Relaxed structures: Hf7TiC8

One point defect at a time was put into Hf7TiC8: C vacancy (site 2 of 4); Hf vacancy (site 4 of 4); O interstitial. The perfect cell has 32 atoms. Its lattice was held, and the atoms relaxed.

Hf7TiC8 (P4/mmm), relaxed in r2SCAN+D3(BJ)-ATM:
{"group": "P4/mmm", "cell": {"a": 4.599, "c": 9.189}, "sites": [["C", "2e", 0, 0.5, 0.5], ["C", "2f", 0, 0.5, 0], ["C", "2g", 0, 0, 0.2486], ["C", "2h", 0.5, 0.5, 0.2447], ["Hf", "1a", 0, 0, 0], ["Hf", "1b", 0, 0, 0.5], ["Hf", "1d", 0.5, 0.5, 0.5], ["Hf", "4i", 0, 0.5, 0.2471], ["Ti", "1c", 0.5, 0.5, 0]]}

A neutral C vacancy (site 2 of 4) in Hf7TiC8 (P4/mmm), 32-atom cell, relaxed in r2SCAN:
{"group": "I4mm", "cell": {"a": 6.519, "c": 18.421}, "sites": [["C", "2a", 0, 0, 0.3748], ["C", "2a", 0, 0, 0.6243], ["C", "2a", 0, 0, 0.8768], ["C", "4b", 0, 0.5, 0.1224], ["C", "4b", 0, 0.5, 0.3777], ["C", "8c", 0.2491, 0.2491, 0.0006], ["C", "8c", 0.2491, 0.2491, 0.2493], ["Hf", "2a", 0, 0, 0.2542], ["Hf", "2a", 0, 0, 0.4983], ["Hf", "2a", 0, 0, 0.7516], ["Hf", "2a", 0, 0, 0.9965], ["Hf", "4b", 0, 0.5, 0.2496], ["Hf", "8c", 0.2434, 0.2434, 0.6234], ["Hf", "8c", 0.2499, 0.2499, 0.8765], ["Ti", "4b", 0, 0.5, 0.0004]]}

A neutral C vacancy (site 2 of 4) in Hf7TiC8 (P4/mmm), 32-atom cell, relaxed in PBEsol:
{"group": "I4mm", "cell": {"a": 6.471, "c": 18.286}, "sites": [["C", "2a", 0, 0, 0.3746], ["C", "2a", 0, 0, 0.6243], ["C", "2a", 0, 0, 0.8768], ["C", "4b", 0, 0.5, 0.1223], ["C", "4b", 0, 0.5, 0.3778], ["C", "8c", 0.2492, 0.2492, 0.2494], ["C", "8c", 0.2492, 0.2492, 0.0005], ["Hf", "2a", 0, 0, 0.2538], ["Hf", "2a", 0, 0, 0.4984], ["Hf", "2a", 0, 0, 0.7515], ["Hf", "2a", 0, 0, 0.9969], ["Hf", "4b", 0, 0.5, 0.2496], ["Hf", "8c", 0.2438, 0.2438, 0.6235], ["Hf", "8c", 0.2499, 0.2499, 0.8764], ["Ti", "4b", 0, 0.5, 0.0004]]}

A neutral C vacancy (site 2 of 4) in Hf7TiC8 (P4/mmm), 32-atom cell, relaxed in r2SCAN+D3(BJ)-ATM:
{"group": "I4mm", "cell": {"a": 6.504, "c": 18.379}, "sites": [["C", "2a", 0, 0, 0.3747], ["C", "2a", 0, 0, 0.6243], ["C", "2a", 0, 0, 0.8767], ["C", "4b", 0, 0.5, 0.1224], ["C", "4b", 0, 0.5, 0.3777], ["C", "8c", 0.2491, 0.2491, 0.0006], ["C", "8c", 0.2491, 0.2491, 0.2493], ["Hf", "2a", 0, 0, 0.2541], ["Hf", "2a", 0, 0, 0.4984], ["Hf", "2a", 0, 0, 0.7516], ["Hf", "2a", 0, 0, 0.9966], ["Hf", "4b", 0, 0.5, 0.2496], ["Hf", "8c", 0.2436, 0.2436, 0.6235], ["Hf", "8c", 0.2499, 0.2499, 0.8765], ["Ti", "4b", 0, 0.5, 0.0004]]}

A neutral Hf vacancy (site 4 of 4) in Hf7TiC8 (P4/mmm), 32-atom cell, relaxed in r2SCAN:
{"group": "I4/mmm", "cell": {"a": 6.519, "c": 18.421}, "sites": [["C", "4e", 0, 0, 0.1289], ["C", "4e", 0, 0, 0.3753], ["C", "8f", 0.25, 0.25, 0.25], ["C", "8g", 0, 0.5, 0.1211], ["C", "8h", 0.2403, 0.2403, 0.5], ["Hf", "2b", 0, 0, 0.5], ["Hf", "4d", 0, 0.5, 0.25], ["Hf", "4e", 0, 0, 0.2523], ["Hf", "16m", 0.2458, 0.2458, 0.1218], ["Ti", "4c", 0, 0.5, 0]]}

A neutral Hf vacancy (site 4 of 4) in Hf7TiC8 (P4/mmm), 32-atom cell, relaxed in PBEsol:
{"group": "I4/mmm", "cell": {"a": 6.471, "c": 18.286}, "sites": [["C", "4e", 0, 0, 0.1283], ["C", "4e", 0, 0, 0.3753], ["C", "8f", 0.25, 0.25, 0.25], ["C", "8g", 0, 0.5, 0.1212], ["C", "8h", 0.2416, 0.2416, 0.5], ["Hf", "2b", 0, 0, 0.5], ["Hf", "4d", 0, 0.5, 0.25], ["Hf", "4e", 0, 0, 0.252], ["Hf", "16m", 0.2463, 0.2463, 0.1221], ["Ti", "4c", 0, 0.5, 0]]}

A neutral Hf vacancy (site 4 of 4) in Hf7TiC8 (P4/mmm), 32-atom cell, relaxed in r2SCAN+D3(BJ)-ATM:
{"group": "I4/mmm", "cell": {"a": 6.504, "c": 18.379}, "sites": [["C", "4e", 0, 0, 0.1287], ["C", "4e", 0, 0, 0.3753], ["C", "8f", 0.25, 0.25, 0.25], ["C", "8g", 0, 0.5, 0.1211], ["C", "8h", 0.2406, 0.2406, 0.5], ["Hf", "2b", 0, 0, 0.5], ["Hf", "4d", 0, 0.5, 0.25], ["Hf", "4e", 0, 0, 0.2522], ["Hf", "16m", 0.2459, 0.2459, 0.1219], ["Ti", "4c", 0, 0.5, 0]]}

A neutral O interstitial in Hf7TiC8 (P4/mmm), 32-atom cell, relaxed in r2SCAN:
33
Lattice="-4.6097 4.6097 0 -4.6097 -4.6097 0 4.6097 0 9.2106" pbc="T T T"
C -4.753 -2.28 0.11
Ti -6.847 -2.238 0.072
C -6.89 -0.143 0.11
C -2.289 -0.068 0.055
Hf -4.614 -0.004 0.063
Hf 0.014 0.014 0.056
C -4.678 2.321 0.055
Ti -2.17 -2.17 0.307
Hf -4.601 -2.292 2.325
C -2.286 -2.286 2.335
Hf -6.902 0.009 2.325
C -4.589 0.021 2.348
C 0.025 0.025 2.345
C -2.305 2.304 2.3
Hf -2.295 0.045 2.351
Hf -4.564 2.315 2.351
C -2.288 -4.59 4.637
C -4.59 -2.288 4.637
Hf -2.284 -2.284 4.631
C -0.007 -2.283 4.629
Hf -4.596 0.013 4.64
C -2.283 -0.007 4.629
Hf 0.023 0.023 4.625
Hf -2.278 2.332 4.597
C -2.224 2.385 6.736
Hf -0.022 -2.277 6.923
C -4.612 -0.003 6.938
Hf -2.277 -0.022 6.923
C -2.292 -2.292 6.979
C 0.014 0.014 6.971
Hf 2.331 0.066 6.958
Hf 0.066 2.331 6.958
O -2.827 1.783 7.819

A neutral O interstitial in Hf7TiC8 (P4/mmm), 32-atom cell, relaxed in PBEsol:
33
Lattice="-4.5758 4.5758 0 -4.5758 -4.5758 0 4.5758 0 9.1429" pbc="T T T"
C -4.699 -2.259 0.104
Ti -6.811 -2.235 0.065
C -6.835 -0.123 0.104
Hf -4.578 -0.002 0.062
C -2.27 -0.046 0.054
Hf 0.014 0.014 0.056
C -4.622 2.306 0.054
Ti -2.16 -2.16 0.297
Hf -4.564 -2.273 2.31
C -2.267 -2.267 2.322
Hf -6.849 0.011 2.31
C -4.555 0.02 2.33
Hf -2.275 0.044 2.331
C 0.024 0.024 2.325
Hf -4.532 2.3 2.331
C -2.284 2.292 2.281
C -2.271 -4.558 4.606
C -4.558 -2.271 4.606
Hf -2.27 -2.27 4.598
C -0.003 -2.265 4.595
Hf -4.563 0.013 4.608
C -2.265 -0.003 4.595
Hf 0.022 0.022 4.593
Hf -2.264 2.312 4.56
C -2.209 2.367 6.711
C -2.278 -2.278 6.935
Hf -0.031 -2.257 6.869
C -4.581 -0.005 6.886
Hf -2.257 -0.031 6.869
C 0.013 0.013 6.914
Hf 2.312 0.065 6.907
Hf 0.065 2.312 6.907
O -2.827 1.749 7.762

A neutral O interstitial in Hf7TiC8 (P4/mmm), 32-atom cell, relaxed in r2SCAN+D3(BJ)-ATM:
33
Lattice="-4.5993 4.5993 0 -4.5993 -4.5993 0 4.5993 0 9.1893" pbc="T T T"
Hf -4.584 -4.584 0.055
C -4.74 -2.275 0.109
Ti -6.834 -2.235 0.071
C -6.874 -0.141 0.109
C -2.284 -0.065 0.054
Hf -4.603 -0.004 0.063
C -4.664 2.316 0.054
Ti -2.166 -2.166 0.305
Hf -4.59 -2.287 2.32
C -2.281 -2.281 2.33
Hf -6.886 0.009 2.32
C -4.578 0.021 2.343
Hf -2.289 0.045 2.345
C 0.025 0.025 2.339
Hf -4.554 2.31 2.345
C -2.3 2.3 2.294
C -2.283 -4.58 4.627
C -4.58 -2.283 4.627
Hf -2.28 -2.28 4.621
C -0.007 -2.278 4.618
Hf -4.586 0.013 4.63
C -2.278 -0.007 4.618
Hf 0.023 0.023 4.615
Hf -2.273 2.326 4.586
C -2.219 2.381 6.723
Hf -0.022 -2.271 6.907
C -4.602 -0.003 6.922
Hf -2.271 -0.022 6.907
Hf 2.325 0.066 6.943
Hf 0.066 2.325 6.943
C -2.288 -2.288 6.964
C 0.014 0.014 6.955
O -2.824 1.776 7.803
